Relaxed structures: Ga7As6Sb

In Ga7As6Sb, every Ga atom was replaced by Al or In. Each began in the structure of Ga7As6Sb, and the atoms and the lattice relaxed within its symmetry.

Al7As6Sb (I-4m2), held on the lattice of Ga7As6Sb, relaxed in PBEsol (VASP):
{"group": "I-4m2", "cell": {"a": 4.056, "c": 39.96}, "sites": [["Al", "2a", 0, 0, 0], ["Al", "4e", 0, 0, 0.1394], ["Al", "4e", 0, 0, 0.2908], ["Al", "4e", 0, 0, 0.4303], ["As", "4f", 0, 0.5, 0.1045], ["As", "4f", 0, 0.5, 0.5348], ["As", "4f", 0, 0.5, 0.6742], ["Sb", "2c", 0, 0.5, 0.25]]}
